Relaxed structures: TiSnTaSe6

In TiSnTaSe6, one Se atom in 24 (site 6 of 6) was replaced by P, As or I. All runs used one cell of 36 atoms, in which the atoms and the lattice relaxed.

P substituting for Se (site 6 of 6) in TiSnTaSe6 (P3m1), 1 in 24, relaxed in r2SCAN+D3(BJ):
{"group": "P3m1", "cell": {"a": 7.253, "c": 18.426}, "sites": [["P", "1a", 0, 0, 0.7517], ["Se", "1a", 0, 0, 0.0767], ["Se", "1a", 0, 0, 0.4209], ["Se", "1c", "2/3", "1/3", 0.243], ["Se", "1c", "2/3", "1/3", 0.591], ["Se", "1c", "2/3", "1/3", 0.9157], ["Se", "3d", 0.0009, 0.5005, 0.0761], ["Se", "3d", 0.1658, 0.3317, 0.9149], ["Se", "3d", 0.1667, 0.3335, 0.2431], ["Se", "3d", 0.1682, 0.3364, 0.5861], ["Se", "3d", 0.5002, 0.0003, 0.4209], ["Se", "3d", 0.5004, 0.0008, 0.7571], ["Sn", "1b", "1/3", "2/3", 0.332], ["Sn", "3d", 0.3334, 0.1667, 0.3318], ["Ta", "1b", "1/3", "2/3", 0.6744], ["Ta", "3d", 0.3152, 0.1576, 0.6735], ["Ti", "1b", "1/3", "2/3", 0.9952], ["Ti", "3d", 0.3332, 0.1666, 0.9961]]}

P substituting for Se (site 6 of 6) in TiSnTaSe6 (P3m1), 1 in 24, relaxed in rVV10:
{"group": "P3m1", "cell": {"a": 7.374, "c": 18.436}, "sites": [["P", "1a", 0, 0, 0.7523], ["Se", "1a", 0, 0, 0.0786], ["Se", "1a", 0, 0, 0.4235], ["Se", "1c", "2/3", "1/3", 0.2404], ["Se", "1c", "2/3", "1/3", 0.5893], ["Se", "1c", "2/3", "1/3", 0.9151], ["Se", "3d", 0.0009, 0.5005, 0.0779], ["Se", "3d", 0.1658, 0.3316, 0.9142], ["Se", "3d", 0.1669, 0.3338, 0.2407], ["Se", "3d", 0.1685, 0.3369, 0.5839], ["Se", "3d", 0.5003, 0.0007, 0.4236], ["Se", "3d", 0.5007, 0.0014, 0.7577], ["Sn", "1b", "1/3", "2/3", 0.3323], ["Sn", "3d", 0.3333, 0.1667, 0.3317], ["Ta", "1b", "1/3", "2/3", 0.6746], ["Ta", "3d", 0.3127, 0.1564, 0.6727], ["Ti", "1b", "1/3", "2/3", 0.996], ["Ti", "3d", 0.3331, 0.1665, 0.9968]]}

P substituting for Se (site 6 of 6) in TiSnTaSe6 (P3m1), 1 in 24, relaxed in HSE06+D3(BJ):
{"group": "P3m1", "cell": {"a": 7.129, "c": 17.715}, "sites": [["P", "1a", 0, 0, 0.7569], ["Se", "1a", 0, 0, 0.0802], ["Se", "1a", 0, 0, 0.4248], ["Se", "1c", "2/3", "1/3", 0.2396], ["Se", "1c", "2/3", "1/3", 0.5869], ["Se", "1c", "2/3", "1/3", 0.9124], ["Se", "3d", 0.0015, 0.5007, 0.0792], ["Se", "3d", 0.1653, 0.3306, 0.9112], ["Se", "3d", 0.1669, 0.3339, 0.2399], ["Se", "3d", 0.1679, 0.3358, 0.5816], ["Se", "3d", 0.5004, 0.0008, 0.7611], ["Se", "3d", 0.5004, 0.0009, 0.4249], ["Sn", "1b", "1/3", "2/3", 0.3327], ["Sn", "3d", 0.3333, 0.1667, 0.332], ["Ta", "1b", "1/3", "2/3", 0.6735], ["Ta", "3d", 0.3159, 0.1579, 0.6736], ["Ti", "1b", "1/3", "2/3", 0.9945], ["Ti", "3d", 0.3331, 0.1665, 0.996]]}

As substituting for Se (site 6 of 6) in TiSnTaSe6 (P3m1), 1 in 24, relaxed in r2SCAN+D3(BJ):
{"group": "P3m1", "cell": {"a": 7.257, "c": 18.444}, "sites": [["As", "1a", 0, 0, 0.7585], ["Se", "1a", 0, 0, 0.0769], ["Se", "1a", 0, 0, 0.4207], ["Se", "1c", "2/3", "1/3", 0.2431], ["Se", "1c", "2/3", "1/3", 0.5892], ["Se", "1c", "2/3", "1/3", 0.916], ["Se", "3d", 0.0008, 0.5004, 0.0765], ["Se", "3d", 0.166, 0.3319, 0.9156], ["Se", "3d", 0.1667, 0.3334, 0.2431], ["Se", "3d", 0.1676, 0.3352, 0.5857], ["Se", "3d", 0.5001, 0.0002, 0.4207], ["Se", "3d", 0.5002, 0.0003, 0.7562], ["Sn", "1b", "1/3", "2/3", 0.3318], ["Sn", "3d", 0.3334, 0.1667, 0.3317], ["Ta", "1b", "1/3", "2/3", 0.6729], ["Ta", "3d", 0.3205, 0.1603, 0.6724], ["Ti", "1b", "1/3", "2/3", 0.9954], ["Ti", "3d", 0.3336, 0.1668, 0.9966]]}

As substituting for Se (site 6 of 6) in TiSnTaSe6 (P3m1), 1 in 24, relaxed in rVV10:
{"group": "P3m1", "cell": {"a": 7.378, "c": 18.457}, "sites": [["As", "1a", 0, 0, 0.7599], ["Se", "1a", 0, 0, 0.0787], ["Se", "1a", 0, 0, 0.4233], ["Se", "1c", "2/3", "1/3", 0.2404], ["Se", "1c", "2/3", "1/3", 0.5874], ["Se", "1c", "2/3", "1/3", 0.9154], ["Se", "3d", 0.0009, 0.5005, 0.0783], ["Se", "3d", 0.1659, 0.3318, 0.9149], ["Se", "3d", 0.1668, 0.3336, 0.2406], ["Se", "3d", 0.1678, 0.3356, 0.5835], ["Se", "3d", 0.5002, 0.0005, 0.4233], ["Se", "3d", 0.5004, 0.0007, 0.7569], ["Sn", "1b", "1/3", "2/3", 0.332], ["Sn", "3d", 0.3333, 0.1667, 0.3316], ["Ta", "1b", "1/3", "2/3", 0.6728], ["Ta", "3d", 0.3187, 0.1593, 0.6716], ["Ti", "1b", "1/3", "2/3", 0.996], ["Ti", "3d", 0.3337, 0.1669, 0.9974]]}

As substituting for Se (site 6 of 6) in TiSnTaSe6 (P3m1), 1 in 24, relaxed in HSE06+D3(BJ):
{"group": "P3m1", "cell": {"a": 7.132, "c": 17.732}, "sites": [["As", "1a", 0, 0, 0.7634], ["Se", "1a", 0, 0, 0.0802], ["Se", "1a", 0, 0, 0.4246], ["Se", "1c", "2/3", "1/3", 0.2397], ["Se", "1c", "2/3", "1/3", 0.5849], ["Se", "1c", "2/3", "1/3", 0.9126], ["Se", "3d", 0.0012, 0.5006, 0.0796], ["Se", "3d", 0.1656, 0.3312, 0.9119], ["Se", "3d", 0.1669, 0.3337, 0.2399], ["Se", "3d", 0.1675, 0.335, 0.5812], ["Se", "3d", 0.5001, 0.0003, 0.7602], ["Se", "3d", 0.5003, 0.0006, 0.4246], ["Sn", "1b", "1/3", "2/3", 0.3325], ["Sn", "3d", 0.3334, 0.1667, 0.332], ["Ta", "1b", "1/3", "2/3", 0.6722], ["Ta", "3d", 0.3209, 0.1605, 0.6724], ["Ti", "1b", "1/3", "2/3", 0.995], ["Ti", "3d", 0.3335, 0.1667, 0.9964]]}

I substituting for Se (site 6 of 6) in TiSnTaSe6 (P3m1), 1 in 24, relaxed in r2SCAN+D3(BJ):
{"group": "P3m1", "cell": {"a": 7.315, "c": 18.604}, "sites": [["I", "1a", 0, 0, 0.7528], ["Se", "1a", 0, 0, 0.078], ["Se", "1a", 0, 0, 0.4194], ["Se", "1c", "2/3", "1/3", 0.2442], ["Se", "1c", "2/3", "1/3", 0.567], ["Se", "1c", "2/3", "1/3", 0.9195], ["Se", "3d", 0.0033, 0.5016, 0.4182], ["Se", "3d", 0.0074, 0.5037, 0.7564], ["Se", "3d", 0.1643, 0.3286, 0.5918], ["Se", "3d", 0.1657, 0.3314, 0.2433], ["Se", "3d", 0.1673, 0.3347, 0.9207], ["Se", "3d", 0.5005, 0.001, 0.0788], ["Sn", "1b", "1/3", "2/3", 0.3294], ["Sn", "3d", 0.3332, 0.1666, 0.3315], ["Ta", "1b", "1/3", "2/3", 0.6624], ["Ta", "3d", 0.3977, 0.1988, 0.6688], ["Ti", "1b", "1/3", "2/3", 0.0002], ["Ti", "3d", 0.3337, 0.1668, 0.9995]]}

I substituting for Se (site 6 of 6) in TiSnTaSe6 (P3m1), 1 in 24, relaxed in rVV10:
{"group": "P3m1", "cell": {"a": 7.438, "c": 18.584}, "sites": [["I", "1a", 0, 0, 0.754], ["Se", "1a", 0, 0, 0.0794], ["Se", "1a", 0, 0, 0.4226], ["Se", "1c", "2/3", "1/3", 0.2419], ["Se", "1c", "2/3", "1/3", 0.565], ["Se", "1c", "2/3", "1/3", 0.9182], ["Se", "3d", 0.0053, 0.5026, 0.4208], ["Se", "3d", 0.0076, 0.5038, 0.7577], ["Se", "3d", 0.164, 0.3281, 0.5899], ["Se", "3d", 0.1651, 0.3301, 0.2405], ["Se", "3d", 0.1675, 0.3349, 0.9198], ["Se", "3d", 0.5006, 0.0011, 0.0805], ["Sn", "1b", "1/3", "2/3", 0.3282], ["Sn", "3d", 0.3332, 0.1666, 0.332], ["Ta", "1b", "1/3", "2/3", 0.6609], ["Ta", "3d", 0.3982, 0.1991, 0.6688], ["Ti", "1b", "1/3", "2/3", 0.0004], ["Ti", "3d", 0.334, 0.167, 0.9999]]}

I substituting for Se (site 6 of 6) in TiSnTaSe6 (P3m1), 1 in 24, relaxed in HSE06+D3(BJ):
{"group": "P3m1", "cell": {"a": 7.198, "c": 17.854}, "sites": [["I", "1a", 0, 0, 0.7541], ["Se", "1a", 0, 0, 0.0809], ["Se", "1a", 0, 0, 0.4241], ["Se", "1c", "2/3", "1/3", 0.2417], ["Se", "1c", "2/3", "1/3", 0.5629], ["Se", "1c", "2/3", "1/3", 0.9155], ["Se", "3d", 0.0057, 0.5028, 0.4222], ["Se", "3d", 0.0064, 0.5032, 0.7607], ["Se", "3d", 0.1644, 0.3288, 0.5875], ["Se", "3d", 0.1648, 0.3297, 0.2402], ["Se", "3d", 0.1674, 0.3349, 0.917], ["Se", "3d", 0.5005, 0.0011, 0.0819], ["Sn", "1b", "1/3", "2/3", 0.3286], ["Sn", "3d", 0.3332, 0.1666, 0.3327], ["Ta", "1b", "1/3", "2/3", 0.6641], ["Ta", "3d", 0.3949, 0.1974, 0.6681], ["Ti", "1b", "1/3", "2/3", 0.9997], ["Ti", "3d", 0.3338, 0.1669, 0.9991]]}
